Relaxed structures: CrNbS4

In a sheet of CrNbS4, every Cr atom was replaced by Fe or In. Each began in the structure of CrNbS4, and the atoms and the in-plane lattice relaxed within its symmetry.

A sheet of CrNbS4, spin-polarized, unstable to distortion according to a learned potential, relaxed in PBE (GPAW):
12
Lattice="3.3523 -5.7583 0 3.3523 5.7583 0 0 0 16.0851" pbc="T T F"
S 1.676 -1.022 6.546
S 5.028 -1.022 6.546
S 3.352 -3.787 6.6
S 3.352 1.972 6.6
Cr 1.676 -2.879 8.043
Nb 0 0 8.043
Nb 3.352 0 8.043
Cr 1.676 2.879 8.043
S 3.352 -1.972 9.485
S 1.676 1.022 9.54
S 5.028 1.022 9.54
S 3.352 3.787 9.485

A sheet of FeNbS4, spin-polarized, not the ground state, unstable to distortion according to a learned potential, relaxed in PBE (GPAW):
12
Lattice="3.338 -5.5161 0 3.338 5.5161 0 0 0 15.9831" pbc="T T F"
S 1.669 -0.995 6.475
S 5.007 -0.995 6.475
S 3.338 -3.53 6.589
S 3.338 1.986 6.589
Fe 1.669 -2.758 7.992
Nb 0 0 7.992
Nb 3.338 0 7.992
Fe 1.669 2.758 7.992
S 3.338 -1.986 9.394
S 3.338 3.53 9.394
S 1.669 0.995 9.508
S 5.007 0.995 9.508

A sheet of InNbS4, unstable to distortion according to a learned potential, relaxed in PBE (GPAW):
12
Lattice="3.5672 -6.5646 0 3.5672 6.5646 0 0 0 16.1855" pbc="T T F"
S 1.784 -0.879 6.63
S 5.351 -0.879 6.63
S 3.567 -4.48 6.7
S 3.567 2.085 6.7
In 1.784 -3.282 8.093
Nb 0 0 8.093
Nb 3.567 0 8.093
In 1.784 3.282 8.093
S 3.567 -2.085 9.485
S 3.567 4.48 9.485
S 1.784 0.879 9.556
S 5.351 0.879 9.556
